Relaxed structures: FeCo2PtNi4

One point defect at a time was put into FeCo2PtNi4: Co-on-Fe antisite; Pt-on-Fe antisite; Pt vacancy. The perfect cell has 32 atoms. Its lattice was held, and the atoms relaxed.

A neutral Co-on-Fe antisite in FeCo2PtNi4 (P-4m2), 32-atom cell, spin-polarized, relaxed in PBEsol (VASP):
{"group": "I-4m2", "cell": {"a": 7.12, "c": 14.048}, "sites": [["Co", "2d", 0, 0.5, 0.75], ["Co", "8i", 0, 0.2499, 0.1299], ["Co", "8i", 0, 0.2518, 0.6305], ["Fe", "2c", 0, 0.5, 0.25], ["Fe", "4e", 0, 0, 0.25], ["Ni", "8g", 0.2498, 0.2498, 0.5], ["Ni", "8h", 0.2491, 0.2509, 0.75], ["Ni", "8i", 0, 0.2496, 0.8697], ["Ni", "8i", 0, 0.25, 0.3694], ["Pt", "2a", 0, 0, 0], ["Pt", "2b", 0, 0, 0.5], ["Pt", "4f", 0, 0.5, 0.0002]]}

A neutral Pt-on-Fe antisite in FeCo2PtNi4 (P-4m2), 32-atom cell, spin-polarized, relaxed in PBEsol (VASP):
{"group": "I-4m2", "cell": {"a": 7.12, "c": 14.048}, "sites": [["Co", "8i", 0, 0.2455, 0.6275], ["Co", "8i", 0, 0.2507, 0.1296], ["Fe", "2c", 0, 0.5, 0.25], ["Fe", "4e", 0, 0, 0.2502], ["Ni", "8g", 0.2496, 0.2496, 0.5], ["Ni", "8h", 0.2472, 0.2529, 0.25], ["Ni", "8i", 0, 0.2433, 0.8723], ["Ni", "8i", 0, 0.2514, 0.3696], ["Pt", "2a", 0, 0, 0], ["Pt", "2b", 0, 0, 0.5], ["Pt", "2d", 0, 0.5, 0.75], ["Pt", "4f", 0, 0.5, 0.5]]}

A neutral Pt vacancy in FeCo2PtNi4 (P-4m2), 32-atom cell, spin-polarized, relaxed in PBEsol (VASP):
{"group": "I-4m2", "cell": {"a": 7.12, "c": 14.048}, "sites": [["Co", "8i", 0, 0.2467, 0.1269], ["Co", "8i", 0, 0.2502, 0.6295], ["Fe", "2c", 0, 0.5, 0.25], ["Fe", "2d", 0, 0.5, 0.75], ["Fe", "4e", 0, 0, 0.249], ["Ni", "8g", 0.2435, 0.2435, 0], ["Ni", "8h", 0.2491, 0.2509, 0.75], ["Ni", "8i", 0, 0.2438, 0.873], ["Ni", "8i", 0, 0.2494, 0.3701], ["Pt", "2b", 0, 0, 0.5], ["Pt", "4f", 0, 0.5, 0.5004]]}
